Hexagonal ScNi2Sb from first principles

The starting structure is a calculated one from the Alexandria database (agm002184643).

Method
We optimised the atoms and lattice with plane-wave r2SCAN in our DFT code, keeping the symmetry. We then ran the hybrid HSE06 (our DFT code) on the result. For comparison we relaxed it with PBEsol (our DFT code) and the machine-learned potential PET-OMat-S.

Computing times, on virtual CPUs of a shared AMD EPYC server
Method | k-points | One run
r2SCAN (our DFT code) | 11×11×5 | 57 s on 1 CPU
r2SCAN (VASP) | 11×11×5 | not given
PBEsol (our DFT code) | 11×11×5 | 37 s on 1 CPU
r2SCAN (our DFT code, second run) | 11×11×5 | 33 s on 1 CPU
HSE06 (our DFT code) | 10×10×5 | 90 s on 12 CPUs
PET-OMat-S | n/a | under 1 s on 1 CPU
PBEsol+DMFT (w2dynamics) | 10×10×4 | not given
One run is the wall time to compute the 8-atom cell from scratch, at fixed geometry with those k-points, plus any analysis of its bands, orbitals and charges, which differs between methods. DMFT's k-points and times are for primitive cells, which can have fewer atoms, and one run covers its bands and all the iterations of its loop.

The properties listed below are for a state with no moment on Ni. HSE06 tends to make a metal's bands too wide and its moments too large, so a GGA is often nearer to measurement. The density of states is a broadened average over interpolated bands, and can be 20% or more from the value at the Fermi level itself.

Properties
Property | r2SCAN | HSE06 | PBEsol | PET-OMat-S
Formation energy (eV/atom) | −0.608 | n/a | −0.630 | −0.576
Volume per atom (Å³) | 15.68 | n/a | 15.38 | 15.96
Bulk modulus (GPa) | n/a | n/a | 140 | 126
Density of states at E_F (states/eV per atom) | 0.65 | 0.49 | 0.66 | n/a
Shear modulus (GPa) | n/a | n/a | 66 | 51
Debye temperature from elasticity (K) | n/a | n/a | 392 | 347
Highest phonon at Γ (cm⁻¹) | n/a | n/a | 235 | 219

It has no band gap in r2SCAN. It has none in HSE06 either. Dynamical mean-field theory (PBEsol+DMFT in w2dynamics; U = 8.5 eV and J = 0.93 eV on Ni d; a static U of 2 eV on Sb p) describes the paramagnet at 600 K. Such results depend on U and J, and some true Mott insulators stay metals. The paramagnet is a Fermi liquid. It has a mass enhancement of 1.2 and no large unscreened d moment.

Stability
At 0 K, PBEsol finds no imaginary vibration at the zone centre.

Structure
The crystal is hexagonal (P63/mmc). Its primitive cell in extended XYZ format, in Å:
8
Lattice="4.1944 0 0 -2.0972 3.6325 0 0 0 8.2333" pbc="T T T"
Sc 0 2.422 2.058
Sc 2.097 1.211 6.175
Ni 0 2.422 4.867
Ni 2.097 1.211 3.366
Ni 2.097 1.211 0.75
Ni 0 2.422 7.483
Sb 0 0 0
Sb 0 0 4.117